Relaxed structures: Ba2Lu2O5

In Ba2Lu2O5, a fraction x of the Lu atoms was replaced by In. Every composition used one cell of 9 atoms with 2 of these sites, and the atoms and the lattice relaxed.

Ba2Lu2O5 (C2/m), relaxed in HSE06 (VASP):
{"group": "C2/m", "cell": {"a": 12.374, "b": 4.352, "c": 6.457, "beta": 110.61}, "sites": [["Ba", "4i", 0.1159, 0.5, 0.3232], ["Lu", "4i", 0.1449, 0, 0.8753], ["O", "2a", 0, 0, 0], ["O", "4i", 0.1521, 0, 0.5575], ["O", "4i", 0.1688, 0.5, 0.944]]}

Ba2LuInO5 (Cm), relaxed in PBEsol (VASP):
{"group": "Cm", "cell": {"a": 11.949, "b": 4.379, "c": 6.297, "beta": 111.01}, "sites": [["Ba", "2a", 0.1096, 0.5, 0.3226], ["Ba", "2a", 0.3871, 0, 0.6731], ["In", "2a", 0.357, 0.5, 0.1266], ["Lu", "2a", 0.1465, 0, 0.8772], ["O", "2a", 0.1545, 0, 0.5559], ["O", "2a", 0.1629, 0.5, 0.9326], ["O", "2a", 0.3375, 0, 0.068], ["O", "2a", 0.3482, 0.5, 0.4451], ["O", "2a", 0.4966, 0.5, 0.9988]]}

Ba2LuInO5 (Cm), relaxed in r2SCAN (VASP):
{"group": "Cm", "cell": {"a": 12.02, "b": 4.403, "c": 6.347, "beta": 110.59}, "sites": [["Ba", "2a", 0.109, 0.5, 0.3242], ["Ba", "2a", 0.3874, 0, 0.6708], ["In", "2a", 0.3563, 0.5, 0.1242], ["Lu", "2a", 0.1471, 0, 0.8796], ["O", "2a", 0.1541, 0, 0.5585], ["O", "2a", 0.1644, 0.5, 0.9332], ["O", "2a", 0.3371, 0, 0.0695], ["O", "2a", 0.3485, 0.5, 0.4413], ["O", "2a", 0.4961, 0.5, 0.9987]]}

Ba2In2O5 (C2/m), relaxed in HSE06 (VASP):
{"group": "C2/m", "cell": {"a": 11.877, "b": 4.318, "c": 6.37, "beta": 108.5}, "sites": [["Ba", "4i", 0.1114, 0.5, 0.3257], ["In", "4i", 0.1462, 0, 0.8778], ["O", "2a", 0, 0, 0], ["O", "4i", 0.1525, 0, 0.5615], ["O", "4i", 0.1665, 0.5, 0.9383]]}
